Relaxed structures: W

The outermost plane of W on both faces of a (001) film of W was replaced by Mo, Ag or In. The film has 13 atoms in its cell. They relaxed, at the in-plane lattice that an earlier step gave it.

A (001) film of W, about 8 Å thick, relaxed in PBEsol (Quantum ESPRESSO):
13
Lattice="5.0359 0 0 0 5.0359 0 0 0 20.5539" pbc="T T F"
W 0 2.518 6.663
W 2.518 2.518 7.691
W 1.256 0 7.822
W 3.78 0 7.822
W 0 2.518 9.017
W 0 0 10.277
W 2.518 1.263 10.277
W 2.518 3.773 10.277
W 0 2.518 11.537
W 1.256 0 12.732
W 3.78 0 12.732
W 2.518 2.518 12.863
W 0 2.518 13.891

A (001) film of W, about 8 Å thick, with Mo for the outermost W, relaxed in PBEsol (Quantum ESPRESSO):
13
Lattice="5.0359 0 0 0 5.0359 0 0 0 20.2442" pbc="T T F"
Mo 0 2.518 6.507
W 2.518 2.518 7.55
W 1.262 0 7.688
W 3.774 0 7.688
W 0 2.518 8.847
W 0 0 10.122
W 2.518 1.266 10.122
W 2.518 3.77 10.122
W 0 2.518 11.397
W 1.262 0 12.556
W 3.774 0 12.556
W 2.518 2.518 12.694
Mo 0 2.518 13.737

A (001) film of W, about 8 Å thick, with Ag for the outermost W, relaxed in PBEsol (Quantum ESPRESSO):
13
Lattice="5.0359 0 0 0 5.0359 0 0 0 20.2442" pbc="T T F"
Ag 0 2.518 6.153
W 1.279 0 7.738
W 3.757 0 7.738
W 2.518 2.518 7.682
W 0 2.518 8.768
W 0 0 10.122
W 2.518 1.278 10.122
W 2.518 3.758 10.122
W 0 2.518 11.476
W 1.279 0 12.507
W 3.757 0 12.507
W 2.518 2.518 12.562
Ag 0 2.518 14.091

A (001) film of W, about 8 Å thick, with In for the outermost W, relaxed in PBEsol (Quantum ESPRESSO):
13
Lattice="5.0359 0 0 0 5.0359 0 0 0 20.2442" pbc="T T F"
In 0 2.518 6.146
W 2.518 2.518 7.617
W 1.273 0 7.713
W 3.763 0 7.713
W 0 2.518 8.889
W 0 0 10.122
W 2.518 1.27 10.122
W 2.518 3.766 10.122
W 0 2.518 11.355
W 1.273 0 12.531
W 3.763 0 12.531
W 2.518 2.518 12.627
In 0 2.518 14.098
